Relaxed structures: HgInAlTe4

One point defect at a time was put into HgInAlTe4: Al-on-In antisite; Te-on-In antisite. The perfect cell has 35 atoms. Its lattice was held, and the atoms relaxed.

A neutral Al-on-In antisite in HgInAlTe4 (I-4), 35-atom cell, relaxed in PBEsol (VASP):
{"group": "I-4", "cell": {"a": 13.703, "c": 12.246}, "sites": [["Al", "2b", 0, 0, 0.5], ["Al", "2c", 0, 0.5, 0.25], ["Al", "8g", 0.1005, 0.6978, 0.0033], ["Hg", "2a", 0, 0, 0], ["Hg", "8g", 0.0991, 0.6987, 0.4951], ["In", "8g", 0.0989, 0.2011, 0.7505], ["Te", "8g", 0.0289, 0.8535, 0.3638], ["Te", "8g", 0.044, 0.338, 0.1417], ["Te", "8g", 0.0514, 0.3714, 0.6329], ["Te", "8g", 0.071, 0.8454, 0.869], ["Te", "8g", 0.2307, 0.2494, 0.3671]]}

A neutral Te-on-In antisite in HgInAlTe4 (I-4), 35-atom cell, spin-polarized, relaxed in PBEsol (VASP):
{"group": "I-4", "cell": {"a": 13.703, "c": 12.246}, "sites": [["Al", "2b", 0, 0, 0.5], ["Al", "8g", 0.0974, 0.7036, 0.0055], ["Hg", "2a", 0, 0, 0], ["Hg", "8g", 0.1026, 0.6945, 0.4943], ["In", "8g", 0.0994, 0.2042, 0.7466], ["Te", "2c", 0, 0.5, 0.25], ["Te", "8g", 0.0315, 0.8527, 0.3665], ["Te", "8g", 0.0527, 0.3748, 0.6264], ["Te", "8g", 0.0529, 0.3086, 0.1415], ["Te", "8g", 0.071, 0.8477, 0.8651], ["Te", "8g", 0.2304, 0.2504, 0.3659]]}
